Computed properties of PtSnMoSe6 (R3)

The starting structure is that of SnSe2 (P-3m1), with 1/3 of the Sn replaced by Mo and 1/3 of the Sn replaced by Pt in one ordered arrangement.

Method
The geometry is from rev-vdW-DF2 (VASP, 450 eV cutoff) under symmetry constraints.

Computing times, on virtual CPUs of a shared server
Method | k-points | One run
rev-vdW-DF2 (VASP) | 5×5×5 | 3 min on 2 CPUs
r2SCAN+rVV10 (VASP) | 5×5×5 | 8.7 min on 2 CPUs
HSEsol (VASP) | 3×3×3 | 7.9 min on 2 CPUs
One run is the wall time to compute the 9-atom cell from scratch, at fixed geometry with those k-points, plus any analysis of its bands, orbitals and charges, which differs between methods.

Structure
{"space_group": "R3 (No. 146, hexagonal axes)", "abc_angstrom": [6.64, 6.64, 16.39], "angles": [90, 90, 120], "sites": [["Se", "9b", 0.331, 0.2982, 0.0871], ["Se", "9b", 0.0024, 0.3767, 0.2465], ["Mo", "3a", 0, 0, 0.6721], ["Sn", "3a", 0, 0, 0.3269], ["Pt", "3a", 0, 0, 0.0002]]}

Sn has 6 Se at 2.82 to 2.88 Å; Mo has 6 Se at 2.51 to 2.57 Å; Pt has 6 Se at 2.53 to 2.54 Å.

Properties
Property | rev-vdW-DF2
Formation energy (eV/atom) | −0.326
Volume per atom (Å³) | 23.18

It has no band gap in rev-vdW-DF2.